Computed properties of BaSrLuBiO6 (F-43m)

This crystal was built from Ba2LuBiO6 (Fm-3m) by replacing 50% of the Ba by Sr in an ordered pattern.

The geometry is from r2SCAN (our DFT code, 500 eV cutoff) under symmetry constraints. Values from the hybrid HSE06 (VASP) and PBEsol (our DFT code) follow a separate relaxation.

Computing times, on virtual CPUs of a shared AMD EPYC server
Method | k-points | One run
r2SCAN (our DFT code) | 5×5×5 | 26 s on 1 CPU
PBEsol (our DFT code) | 5×5×5 | 19 s on 1 CPU
r2SCAN+D3(BJ) (our DFT code) | 5×5×5 | 15 s on 1 CPU
OFR2 (VASP) | 5×5×5 | not given
r2SCANh+SOC (our DFT code) | 3×3×3 | 5.4 min on 2 CPUs
HSE06 (VASP) | 3×3×3 | not given
One run is the wall time to compute the 10-atom cell from scratch, at fixed geometry with those k-points, plus any analysis of its bands, orbitals and charges, which differs between methods. Semilocal runs correct the energies, forces and stresses of r2SCANh+SOC (our DFT code) and HSE06 (VASP) for a coarse k-mesh, and a single run's time leaves them out.

A machine-learned potential finds that this structure, once disturbed, distorts and gains at least 33 meV per atom. Spin-orbit coupling is left out of the properties listed below, though the crystal holds Bi. The HSE06 k-mesh is coarse, which can put its gap about 0.05 eV off.

The crystal is cubic (F-43m). Its primitive cell in fractional coordinates:
a, b, c = 5.992, 5.992, 5.992 Å; α, β, γ = 60°, 60°, 60°
O 0.7454 0.2546 0.2546
O 0.2546 0.7454 0.7454
O 0.2546 0.7454 0.2546
O 0.7454 0.2546 0.7454
O 0.2546 0.2546 0.7454
O 0.7454 0.7454 0.2546
Sr 0.25 0.25 0.25
Ba 0.75 0.75 0.75
Lu 0 0 0
Bi 0.5 0.5 0.5

Lu has 6 O at 2.16 Å; Bi has 6 O at 2.08 Å.

Band gap (eV): r2SCAN gives 2.42, HSE06 gives 3.72, PBEsol gives 1.90
Formation energy (eV/atom): r2SCAN gives −2.636, HSE06 gives −2.467, PBEsol gives −2.465
Volume per atom (Å³): r2SCAN gives 15.21, HSE06 gives 15.22, PBEsol gives 15.07
Harmonic-mean electron mass (m_e): r2SCAN gives 0.322, HSE06 gives 0.324, PBEsol gives 0.286
Mean electronic permittivity: r2SCAN gives 4.41, PBEsol gives 4.96

In r2SCAN the gap is indirect; the valence edge is mainly O p and Lu f; the conduction edge is mainly O p and Bi s.

At 0 K, r2SCAN finds it unstable, with imaginary vibration at the zone centre (down to 153i cm⁻¹).